Relaxed structures: Zr2TaTe6

In Zr2TaTe6, every Ta atom was replaced by Mo, W or Re. Each began in the structure of Zr2TaTe6, and the atoms and the lattice relaxed within its symmetry.

Zr2TaTe6 (C2/m), relaxed in rev-vdW-DF2 (VASP):
{"group": "C2/m", "cell": {"a": 15.033, "b": 3.833, "c": 9.456, "beta": 108.98}, "sites": [["Ta", "2a", 0, 0, 0], ["Te", "4i", 0.0176, 0, 0.3068], ["Te", "4i", 0.1411, 0.5, 0.0162], ["Te", "4i", 0.1866, 0.5, 0.6476], ["Zr", "4i", 0.1653, 0.5, 0.3316]]}
